Relaxed structures: AlCu

In AlCu, every Al atom was replaced by In, Sn or Ta. Each began in the structure of AlCu, and the atoms and the lattice relaxed within its symmetry.

InCu (P4/mmm), unstable to distortion according to a learned potential, relaxed in PBE (GPAW):
{"group": "P4/mmm", "cell": {"a": 3.081, "c": 3.739}, "sites": [["Cu", "1d", 0.5, 0.5, 0.5], ["In", "1a", 0, 0, 0]]}

SnCu (P4/mmm), held on the lattice of AlCu, relaxed in PBE (GPAW):
{"group": "P4/mmm", "cell": {"a": 2.821, "c": 3.43}, "sites": [["Cu", "1d", 0.5, 0.5, 0.5], ["Sn", "1a", 0, 0, 0]]}
